Relaxed structures: SnSSe

One point defect at a time was put into SnSSe: S vacancy (site 2 of 2); Se-on-Sn antisite (site 1 of 2); F interstitial. The perfect cell has 24 atoms. Its lattice was held, and the atoms relaxed.

A neutral S vacancy (site 2 of 2) in SnSSe (P3m1), 24-atom cell, relaxed in PBE+D3(BJ) (GPAW):
23
Lattice="7.4953 0 0 -3.7476 6.4911 0 0 0 11.8464" pbc="T T T"
Sn 1.697 3.142 0.696
Sn -0.008 6.485 1.343
Sn 5.418 3.311 1.612
Sn 3.705 6.279 1.612
Se 1.811 1.093 2.871
Se 3.328 4.083 2.941
Se -0.02 4.265 2.871
Se 5.591 1.063 3.071
Se 0.039 2.184 5.921
Se 3.781 2.185 5.948
Se -1.867 5.412 5.916
Se 1.91 5.425 5.948
Sn 1.905 1.091 7.533
Sn 0.025 4.347 7.533
Sn 5.662 1.103 7.556
Sn 3.792 4.351 7.577
S 3.768 0.01 8.996
S 0.05 0.05 9.012
S -1.804 3.261 9.012
S 1.908 3.263 9.019
S 4.1 2.136 11.695
S 2.027 5.725 11.695
S -1.924 5.379 11.809

A neutral Se-on-Sn antisite (site 1 of 2) in SnSSe (P3m1), 24-atom cell, relaxed in PBE+D3(BJ) (GPAW):
{"group": "P3m1", "cell": {"a": 7.495, "c": 11.846}, "sites": [["S", "1b", "1/3", "2/3", 0.9933], ["S", "1c", "2/3", "1/3", 0.7549], ["S", "3d", 0.1665, 0.333, 0.7562], ["S", "3d", 0.3336, 0.1668, 0.993], ["Se", "1a", 0, 0, 0.2519], ["Se", "1a", 0, 0, 0.6265], ["Se", "1b", "1/3", "2/3", 0.4975], ["Se", "3d", 0.3275, 0.1638, 0.4984], ["Se", "3d", 0.5002, 0.0004, 0.2527], ["Sn", "1c", "2/3", "1/3", 0.116], ["Sn", "3d", 0.0043, 0.5022, 0.6369], ["Sn", "3d", 0.1665, 0.333, 0.116]]}

A neutral F interstitial in SnSSe (P3m1), 24-atom cell, relaxed in PBE+D3(BJ) (GPAW):
25
Lattice="7.4953 0 0 -3.7476 6.4911 0 0 0 11.8464" pbc="T T T"
Sn 3.931 0.019 1.116
Sn 2.052 3.262 1.053
Sn -1.78 3.275 1.426
Sn -3.6 6.428 1.426
F 1.001 2.655 2.753
Se 5.714 1.049 2.939
Se 3.609 4.161 2.936
Se 2.199 0.422 3.224
Se -0.334 4.809 3.224
Se 0.004 2.08 5.918
Se 3.724 2.084 5.953
Se -1.938 5.286 5.999
Se 1.868 5.298 5.953
Sn 5.617 0.992 7.539
Sn 1.858 0.99 7.558
Sn -0.013 4.23 7.558
Sn 3.716 4.222 7.628
S 1.845 3.142 9.032
S 5.64 3.145 9.031
S -0.016 6.395 9.001
S 3.745 6.428 9.031
S 3.9 2.173 11.607
S 2.033 5.407 11.607
S -1.799 5.366 11.698
S 0.124 2.149 11.78
